Tetragonal Ca4BiSb3Se8F4 from first principles

This crystal was derived from CaBiSe2F (P4/nmm) by replacing 75% of the Bi by Sb in an ordered pattern.

Structure relaxed by r2SCAN+D3(BJ) in the program VASP. Relaxed separately: the machine-learned potential SevenNet-l3i5+D3(BJ).

Computing times, on virtual CPUs of a shared Intel Xeon server
Method | k-points | One run
r2SCAN+D3(BJ) (VASP) | 4×4×4 | 4.8 min on 12 CPUs
HSE06+D3(BJ) (VASP) | 2×2×2 | 7.5 min on 16 CPUs
SevenNet-l3i5+D3(BJ) | n/a | 1 s on 1 CPU
One run is the wall time to compute the 20-atom cell from scratch, at fixed geometry with those k-points, plus any analysis of its bands, orbitals and charges, which differs between methods.

data_Ca4BiSb3Se8F4
_symmetry_space_group_name_H-M 'I4mm'
_symmetry_Int_Tables_number 107
_cell_length_a 5.638
_cell_length_b 5.638
_cell_length_c 28.476
_cell_angle_alpha 90
_cell_angle_beta 90
_cell_angle_gamma 90
loop_
_atom_site_label
_atom_site_fract_x
_atom_site_fract_y
_atom_site_fract_z
F1 0.2485 0.2485 0.2493
Ca1 0 0.5 0.2951
Ca2 0 0 0.7045
Ca3 0 0 0.2037
Se1 0 0.5 0.4487
Se2 0 0 0.5545
Se3 0 0 0.0534
Se4 0 0.5 0.1587
Se5 0 0 0.3422
Se6 0 0 0.8382
Sb1 0 0.5 0.0696
Sb2 0 0 0.4315
Bi1 0 0 0.9306

Ca has 4 F at 2.37 to 2.38 and 4 Se at 3.07 to 3.12 Å; Bi has 5 Se at 2.63 to 2.87 Å; Sb has 5 Se at 2.54 to 2.86 Å.

Formation energy (eV/atom): r2SCAN+D3(BJ) gives −1.891, SevenNet-l3i5+D3(BJ) gives −1.741
Volume per atom (Å³): r2SCAN+D3(BJ) gives 22.63, SevenNet-l3i5+D3(BJ) gives 22.49
Bulk modulus (GPa): SevenNet-l3i5+D3(BJ) gives 58

At 0 K, SevenNet-l3i5+D3(BJ) finds no imaginary vibration in a supercell of 80 atoms.